Relaxed structures: HfSe2

Hydrostatic pressure was applied to HfSe2. The atoms and the lattice relaxed at each pressure.

HfSe2 (R-3m), relaxed in LDA (GPAW):
{"group": "R-3m", "cell": {"a": 3.669, "c": 18.534}, "sites": [["Hf", "3a", 0, 0, 0], ["Se", "6c", 0, 0, 0.2488]]}

HfSe2 (R-3m), at 0.5 GPa, relaxed in r2SCAN+D3(BJ) (VASP):
{"group": "R-3m", "cell": {"a": 3.737, "c": 18.803}, "sites": [["Hf", "3a", 0, 0, 0], ["Se", "6c", 0, 0, 0.2507]]}

HfSe2 (R-3m), at 0.5 GPa, relaxed in rev-vdW-DF2 (VASP):
{"group": "R-3m", "cell": {"a": 3.728, "c": 18.802}, "sites": [["Hf", "3a", 0, 0, 0], ["Se", "6c", 0, 0, 0.2492]]}

HfSe2 (R-3m), at 0.5 GPa, relaxed in LDA (GPAW):
{"group": "R-3m", "cell": {"a": 3.657, "c": 18.351}, "sites": [["Hf", "3a", 0, 0, 0], ["Se", "6c", 0, 0, 0.2477]]}

HfSe2 (R-3m), at 1 GPa, relaxed in r2SCAN+D3(BJ) (VASP):
{"group": "R-3m", "cell": {"a": 3.728, "c": 18.628}, "sites": [["Hf", "3a", 0, 0, 0], ["Se", "6c", 0, 0, 0.2498]]}

HfSe2 (R-3m), at 1 GPa, relaxed in rev-vdW-DF2 (VASP):
{"group": "R-3m", "cell": {"a": 3.719, "c": 18.634}, "sites": [["Hf", "3a", 0, 0, 0], ["Se", "6c", 0, 0, 0.2484]]}

HfSe2 (R-3m), at 1 GPa, relaxed in LDA (GPAW):
{"group": "R-3m", "cell": {"a": 3.647, "c": 18.203}, "sites": [["Hf", "3a", 0, 0, 0], ["Se", "6c", 0, 0, 0.2469]]}

HfSe2 (R-3m), at 2 GPa, relaxed in r2SCAN+D3(BJ) (VASP):
{"group": "R-3m", "cell": {"a": 3.711, "c": 18.357}, "sites": [["Hf", "3a", 0, 0, 0], ["Se", "6c", 0, 0, 0.2485]]}

HfSe2 (R-3m), at 2 GPa, relaxed in rev-vdW-DF2 (VASP):
{"group": "R-3m", "cell": {"a": 3.701, "c": 18.364}, "sites": [["Hf", "3a", 0, 0, 0], ["Se", "6c", 0, 0, 0.247]]}

HfSe2 (R-3m), at 2 GPa, relaxed in LDA (GPAW):
{"group": "R-3m", "cell": {"a": 3.628, "c": 17.969}, "sites": [["Hf", "3a", 0, 0, 0], ["Se", "6c", 0, 0, 0.2455]]}
